LuFeSi (Pnma)

LuFeSi was built from ScFeSi (Pnma) by replacing Sc by Lu.

Structure relaxed by r2SCAN in our DFT code. Relaxed separately: the hybrid HSE06 (our DFT code), PBEsol (our DFT code) and the machine-learned potential PET-OMat-S.

Computing times, on virtual CPUs of a shared AMD EPYC server
Method | k-points | One run
r2SCAN (our DFT code) | 5×8×5 | 85 s on 1 CPU
r2SCAN (VASP) | 5×8×5 | not given
PBEsol (our DFT code) | 5×8×5 | 56 s on 1 CPU
OFR2 (VASP) | 5×8×5 | not given
MS2 (VASP) | 5×8×5 | not given
HSE06 (our DFT code) | 5×8×5 | 76 s on 8 CPUs
PET-OMat-S | n/a | under 1 s on 1 CPU
One run is the wall time to compute the 12-atom cell from scratch, at fixed geometry with those k-points, plus any analysis of its bands, orbitals and charges, which differs between methods.

The properties listed below are for a state with no moment on Fe. HSE06 tends to make a metal's bands too wide and its moments too large, so a GGA is often nearer to measurement. The density of states is a broadened average over interpolated bands, and can be 20% or more from the value at the Fermi level itself.

data_LuFeSi
_symmetry_space_group_name_H-M 'Pnma'
_symmetry_Int_Tables_number 62
_cell_length_a 6.71
_cell_length_b 4.107
_cell_length_c 6.77
_cell_angle_alpha 90
_cell_angle_beta 90
_cell_angle_gamma 90
loop_
_atom_site_label
_atom_site_fract_x
_atom_site_fract_y
_atom_site_fract_z
Si1 0.1957 0.25 0.3955
Lu1 0.0143 0.25 0.809
Fe1 0.3488 0.25 0.0636

Property | Method and value
Formation energy (eV/atom) | r2SCAN gives −0.453, HSE06 gives −0.151, PBEsol gives −0.680, PET-OMat-S gives −0.614
Volume per atom (Å³) | r2SCAN gives 15.55, HSE06 gives 15.71, PBEsol gives 15.25, PET-OMat-S gives 15.84
Bulk modulus (GPa) | PBEsol gives 141, PET-OMat-S gives 122
Density of states within 0.4 eV of E_F (states/eV per atom) | r2SCAN gives 0.96, HSE06 gives 0.63, PBEsol gives 0.99
Shear modulus (GPa) | PBEsol gives 67, PET-OMat-S gives 65
Debye temperature from elasticity (K) | PBEsol gives 357, PET-OMat-S gives 354
Highest phonon at Γ (cm⁻¹) | PBEsol gives 365, PET-OMat-S gives 347

It has no band gap in r2SCAN, and the states at the Fermi level are mainly Fe d. It has none in HSE06 either.

At 0 K, PBEsol finds no imaginary vibration at the zone centre.